Computed properties of TiZrZn2 (P4/mmm)

TiZrZn2 was built from ScZrZn2 (P4/mmm) by replacing Sc by Ti.

How was it computed?
Our DFT code relaxed the cell in r2SCAN, with our DFT code's soft PAW datasets, plane waves to 500 eV, Gaussian smearing of 0.1 eV. A copy was also relaxed with the hybrid HSE06 (our DFT code), PBEsol (our DFT code) and the machine-learned potential SevenNet-0.

Computing times, on virtual CPUs of a shared Intel Xeon server
Method | k-points | One run
r2SCAN (our DFT code) | 12×12×6 | 60 s on 1 CPU
PBEsol (our DFT code) | 12×12×6 | 37 s on 1 CPU
r2SCAN+SOC (our DFT code) | 12×12×6 | 94 s on 1 CPU
MS1 (VASP) | 12×12×6 | not given
HSE06 (our DFT code) | 11×11×6 | 59 s on 4 CPUs
SevenNet-0 | n/a | under 1 s on 1 CPU
PBEsol+DMFT (w2dynamics) | 16×16×8 | not given
One run is the wall time to compute the 4-atom cell from scratch, at fixed geometry with those k-points, plus any analysis of its bands, orbitals and charges, which differs between methods. DMFT's k-points and times are for primitive cells, which can have fewer atoms, and one run covers its bands and all the iterations of its loop.

Where are the atoms?
{"space_group": "P4/mmm (No. 123)", "abc_angstrom": [3.214, 3.214, 6.482], "angles": [90, 90, 90], "sites": [["Ti", "1a", 0, 0, 0], ["Zn", "2h", 0.5, 0.5, 0.2251], ["Zr", "1b", 0, 0, 0.5]]}

What does the calculation predict?
Formation energy (eV/atom): r2SCAN gives −0.279, HSE06 gives −0.230, PBEsol gives −0.258, SevenNet-0 gives −0.239
Volume per atom (Å³): r2SCAN gives 16.73, HSE06 gives 16.87, PBEsol gives 16.33, SevenNet-0 gives 17.07
Bulk modulus (GPa): HSE06 gives 115, PBEsol gives 122
Shear modulus (GPa): HSE06 gives 58, PBEsol gives 53
Highest TO phonon at Γ (cm⁻¹): HSE06 gives 240, PBEsol gives 239, SevenNet-0 gives 191

It has no band gap in r2SCAN. It has none in HSE06 either. Dynamical mean-field theory (PBEsol+DMFT in w2dynamics; U = 3.7 eV and J = 0.57 eV on Ti d) describes the paramagnet at 600 K. Such results depend on U and J. The paramagnet is a Fermi liquid. It has a mass enhancement of 1.1 and no large unscreened d moment.

What is known of its stability?
At 0 K, PBEsol finds no imaginary vibration at the zone centre, though SevenNet-0 finds it unstable against strain.